Relaxed structures: CdZn3O4

Films of CdZn3O4 with (100) faces were cut to different thicknesses. Each has the bulk's composition, and bare surfaces. The in-plane lattice was held at the bulk's, and all atoms relaxed.

CdZn3O4 (I-42m), relaxed in HSE06:
{"group": "I-42m", "cell": {"a": 4.708, "c": 9.309}, "sites": [["Cd", "2a", 0, 0, 0], ["O", "8i", 0.2312, 0.2312, 0.6335], ["Zn", "2b", 0, 0, 0.5], ["Zn", "4d", 0, 0.5, 0.25]]}

The (100) surface of CdZn3O4 (I-42m), 4.7 Å film, relaxed in r2SCAN:
16
Lattice="9.2562 0 0 0 4.6995 0 0 0 17.5024" pbc="T T F"
O 7.612 1.619 6.636
O 1.645 3.081 6.636
Zn 0 2.35 7.126
Cd 4.628 2.35 7.391
Zn 7.308 0.318 7.872
Zn 1.949 4.382 7.872
O 1.095 1.187 8.696
O 8.161 3.513 8.696
O 5.724 1.163 8.806
O 3.533 3.536 8.806
Zn 2.68 2.032 9.631
Zn 6.577 2.668 9.631
Cd 0 0 10.111
Zn 4.628 0 10.376
O 2.984 0.731 10.866
O 6.273 3.969 10.866

The (100) surface of CdZn3O4 (I-42m), 4.7 Å film, relaxed in PBEsol:
16
Lattice="9.2598 0 0 0 4.687 0 0 0 17.5024" pbc="T T F"
O 7.628 1.605 6.632
O 1.632 3.082 6.632
Zn 0 2.344 7.138
Cd 4.63 2.344 7.421
Zn 7.317 0.314 7.875
Zn 1.943 4.373 7.875
O 1.102 1.201 8.691
O 8.157 3.486 8.691
O 5.732 1.143 8.812
O 3.528 3.544 8.812
Zn 2.687 2.029 9.628
Zn 6.573 2.658 9.628
Cd 0 0 10.081
Zn 4.63 0 10.364
O 2.998 0.738 10.87
O 6.262 3.949 10.87

The (100) surface of CdZn3O4 (I-42m), 7.0 Å film, relaxed in r2SCAN:
24
Lattice="9.2562 0 0 0 4.6995 0 0 0 19.8461" pbc="T T F"
O 7.691 1.513 6.526
O 1.565 3.186 6.526
Zn 0 2.35 7.025
Cd 4.628 2.35 7.601
Zn 7.339 0.224 7.721
Zn 1.917 4.475 7.721
O 1.293 1.25 8.673
O 7.963 3.45 8.673
O 5.807 1.081 8.797
O 3.449 3.619 8.797
Cd 0 0 9.923
Zn 4.628 0 9.923
Zn 2.306 2.35 9.923
Zn 6.95 2.35 9.923
O 3.449 1.081 11.049
O 5.807 3.619 11.049
O 7.963 1.25 11.173
O 1.293 3.45 11.173
Zn 1.917 0.224 12.125
Zn 7.339 4.475 12.125
Cd 4.628 2.35 12.245
Zn 0 2.35 12.821
O 1.565 1.513 13.32
O 7.691 3.186 13.32

The (100) surface of CdZn3O4 (I-42m), 7.0 Å film, relaxed in PBEsol:
24
Lattice="9.2598 0 0 0 4.687 0 0 0 19.8461" pbc="T T F"
O 7.707 1.504 6.525
O 1.553 3.183 6.525
Zn 0 2.344 7.062
Cd 4.63 2.344 7.647
Zn 7.363 0.222 7.727
Zn 1.897 4.465 7.727
O 1.271 1.26 8.666
O 7.988 3.427 8.666
O 5.828 1.069 8.804
O 3.432 3.618 8.804
Cd 0 0 9.923
Zn 4.63 0 9.923
Zn 2.294 2.344 9.923
Zn 6.966 2.344 9.923
O 3.432 1.069 11.042
O 5.828 3.618 11.042
O 7.988 1.26 11.18
O 1.271 3.427 11.18
Zn 1.897 0.222 12.119
Zn 7.363 4.465 12.119
Cd 4.63 2.344 12.199
Zn 0 2.344 12.785
O 1.553 1.504 13.321
O 7.707 3.183 13.321

The (100) surface of CdZn3O4 (I-42m), 7.0 Å film, relaxed in HSE06:
24
Lattice="9.3072 0 0 0 4.7071 0 0 0 19.8461" pbc="T T F"
O 7.737 1.502 6.453
O 1.571 3.205 6.453
Zn 0 2.354 6.752
Cd 4.654 2.354 7.608
Zn 7.377 0.259 7.702
Zn 1.93 4.448 7.702
O 1.36 1.196 8.703
O 7.947 3.511 8.703
O 5.815 1.089 8.765
O 3.492 3.618 8.765
Cd 0 0 9.923
Zn 4.654 0 9.923
Zn 2.313 2.354 9.923
Zn 6.994 2.354 9.923
O 3.492 1.089 11.081
O 7.947 1.196 11.143
O 1.36 3.511 11.143
O 5.815 3.618 11.081
Zn 1.93 0.259 12.144
Zn 7.377 4.448 12.144
Cd 4.654 2.354 12.238
Zn 0 2.354 13.094
O 1.571 1.502 13.393
O 7.737 3.205 13.393

The (100) surface of CdZn3O4 (I-42m), 9.4 Å film, relaxed in r2SCAN:
32
Lattice="9.2562 0 0 0 4.6995 0 0 0 22.1899" pbc="T T F"
O 7.655 1.561 6.549
O 1.601 3.138 6.549
Zn 0 2.35 7.075
Cd 4.628 2.35 7.581
Zn 7.352 0.246 7.733
Zn 1.904 4.454 7.733
O 1.216 1.221 8.655
O 8.04 3.479 8.655
O 5.805 1.099 8.816
O 3.451 3.6 8.816
Zn 4.628 0 9.948
Zn 2.296 2.3 9.871
Zn 6.961 2.399 9.871
Cd 0 0 10.011
O 3.344 1.043 11.004
O 5.912 3.657 11.004
O 7.972 1.307 11.185
O 1.284 3.393 11.185
Zn 0 2.35 12.242
Cd 4.628 2.35 12.179
Zn 6.924 0.05 12.319
Zn 2.332 4.65 12.319
O 1.177 1.25 13.374
O 8.079 3.449 13.374
O 5.844 1.129 13.535
O 3.412 3.57 13.535
Zn 2.724 2.104 14.457
Zn 6.532 2.596 14.457
Cd 0 0 14.609
Zn 4.628 0 15.115
O 3.027 0.789 15.641
O 6.229 3.911 15.641

The (100) surface of CdZn3O4 (I-42m), 9.4 Å film, relaxed in PBEsol:
32
Lattice="9.2598 0 0 0 4.687 0 0 0 22.1899" pbc="T T F"
O 7.678 1.542 6.546
O 1.582 3.145 6.546
Zn 0 2.344 7.099
Cd 4.63 2.344 7.632
Zn 7.374 0.24 7.742
Zn 1.886 4.447 7.742
O 1.207 1.235 8.656
O 8.053 3.452 8.656
O 5.824 1.079 8.819
O 3.436 3.608 8.819
Zn 2.293 2.303 9.876
Zn 6.967 2.384 9.876
Cd 0 0 10.002
Zn 4.63 0 9.954
O 3.35 1.052 11.002
O 5.91 3.635 11.002
O 7.98 1.292 11.188
O 1.28 3.395 11.188
Zn 0 2.344 12.236
Cd 4.63 2.344 12.187
Zn 6.923 0.041 12.314
Zn 2.337 4.646 12.314
O 1.194 1.264 13.371
O 8.066 3.423 13.371
O 5.837 1.108 13.534
O 3.423 3.579 13.534
Zn 2.744 2.103 14.447
Zn 6.516 2.584 14.447
Cd 0 0 14.558
Zn 4.63 0 15.091
O 3.048 0.802 15.644
O 6.212 3.885 15.644

The (100) surface of CdZn3O4 (I-42m), 9.4 Å film, relaxed in HSE06:
32
Lattice="9.3072 0 0 0 4.7071 0 0 0 22.1899" pbc="T T F"
O 7.7 1.557 6.478
O 1.607 3.15 6.478
Zn 0 2.354 6.843
Cd 4.654 2.354 7.611
Zn 7.385 0.276 7.698
Zn 1.922 4.431 7.698
O 1.281 1.18 8.658
O 8.026 3.527 8.658
O 5.83 1.111 8.799
O 3.478 3.596 8.799
Zn 4.654 0 9.949
Zn 2.306 2.283 9.885
Zn 7.001 2.424 9.885
Cd 0 0 9.96
O 3.388 1.05 11.026
O 5.919 3.657 11.026
O 8.042 1.304 11.164
O 1.265 3.403 11.164
Zn 0 2.354 12.241
Cd 4.654 2.354 12.23
Zn 6.96 0.071 12.305
Zn 2.348 4.637 12.305
O 1.176 1.242 13.391
O 8.131 3.465 13.391
O 5.934 1.173 13.532
O 3.373 3.534 13.532
Zn 2.732 2.077 14.492
Zn 6.576 2.63 14.492
Cd 0 0 14.579
Zn 4.654 0 15.347
O 3.047 0.796 15.712
O 6.26 3.911 15.712

The (100) surface of CdZn3O4 (I-42m), 11.7 Å film, relaxed in r2SCAN:
40
Lattice="9.2562 0 0 0 4.6995 0 0 0 24.5336" pbc="T T F"
O 7.671 1.541 6.534
O 1.585 3.159 6.534
Zn 0 2.35 7.059
Cd 4.628 2.35 7.602
Zn 7.356 0.231 7.719
Zn 1.9 4.468 7.719
O 1.23 1.236 8.656
O 8.026 3.464 8.656
O 5.816 1.083 8.802
O 3.44 3.617 8.802
Zn 4.628 0 9.937
Zn 2.301 2.319 9.879
Zn 6.955 2.38 9.879
Cd 0 0 9.98
O 3.387 1.082 10.993
O 5.869 3.617 10.993
O 7.984 1.289 11.189
O 1.272 3.41 11.189
Zn 2.328 0 12.267
Zn 6.928 0 12.267
Zn 0 2.35 12.267
Cd 4.628 2.35 12.267
O 1.272 1.289 13.345
O 7.984 3.41 13.345
O 5.869 1.082 13.54
O 3.387 3.617 13.54
Cd 0 0 14.554
Zn 4.628 0 14.597
Zn 6.955 2.319 14.655
Zn 2.301 2.38 14.655
O 3.44 1.083 15.732
O 5.816 3.617 15.732
O 8.026 1.236 15.878
O 1.23 3.464 15.878
Zn 1.9 0.231 16.815
Zn 7.356 4.468 16.815
Cd 4.628 2.35 16.932
Zn 0 2.35 17.475
O 1.585 1.541 17.999
O 7.671 3.159 17.999

The (100) surface of CdZn3O4 (I-42m), 11.7 Å film, relaxed in PBEsol:
40
Lattice="9.2598 0 0 0 4.687 0 0 0 24.5336" pbc="T T F"
O 7.689 1.528 6.538
O 1.57 3.159 6.538
Zn 0 2.344 7.091
Zn 7.377 0.23 7.735
Cd 4.63 2.344 7.655
Zn 1.882 4.457 7.735
O 1.218 1.247 8.659
O 8.042 3.44 8.659
O 5.833 1.066 8.811
O 3.426 3.621 8.811
Zn 4.63 0 9.947
Zn 2.297 2.316 9.886
Zn 6.963 2.371 9.886
Cd 0 0 9.982
O 3.388 1.084 10.997
O 5.872 3.603 10.997
O 7.991 1.282 11.191
O 1.269 3.405 11.191
Zn 2.328 0 12.267
Zn 6.932 0 12.267
Zn 0 2.344 12.267
Cd 4.63 2.344 12.267
O 1.269 1.282 13.342
O 7.991 3.405 13.342
O 5.872 1.084 13.536
O 3.388 3.603 13.536
Cd 0 0 14.551
Zn 4.63 0 14.586
Zn 6.963 2.316 14.648
Zn 2.297 2.371 14.648
O 3.426 1.066 15.723
O 5.833 3.621 15.723
O 8.042 1.247 15.874
O 1.218 3.44 15.874
Zn 1.882 0.23 16.799
Zn 7.377 4.457 16.799
Cd 4.63 2.344 16.878
Zn 0 2.344 17.442
O 1.57 1.528 17.995
O 7.689 3.159 17.995

The (100) surface of CdZn3O4 (I-42m), 11.7 Å film, relaxed in HSE06:
40
Lattice="9.3072 0 0 0 4.7071 0 0 0 24.5336" pbc="T T F"
O 7.713 1.539 6.463
O 1.594 3.168 6.463
Zn 0 2.354 6.816
Cd 4.654 2.354 7.625
Zn 7.395 0.262 7.686
Zn 1.912 4.445 7.686
O 1.284 1.189 8.664
O 8.023 3.518 8.664
O 5.84 1.097 8.779
O 3.467 3.61 8.779
Zn 4.654 0 9.93
Zn 2.305 2.305 9.884
Zn 7.002 2.402 9.884
Cd 0 0 9.952
O 3.422 1.084 11.001
O 5.885 3.623 11.001
O 8.038 1.285 11.178
O 1.27 3.422 11.178
Zn 2.336 0 12.267
Zn 6.971 0 12.267
Zn 0 2.354 12.267
Cd 4.654 2.354 12.267
O 1.27 1.285 13.356
O 8.038 3.422 13.356
O 5.885 1.084 13.532
O 3.422 3.623 13.532
Cd 0 0 14.581
Zn 4.654 0 14.604
Zn 7.002 2.305 14.649
Zn 2.305 2.402 14.649
O 3.467 1.097 15.755
O 5.84 3.61 15.755
O 8.023 1.189 15.87
O 1.284 3.518 15.87
Zn 1.912 0.262 16.847
Zn 7.395 4.445 16.847
Cd 4.654 2.354 16.909
Zn 0 2.354 17.718
O 1.594 1.539 18.071
O 7.713 3.168 18.071
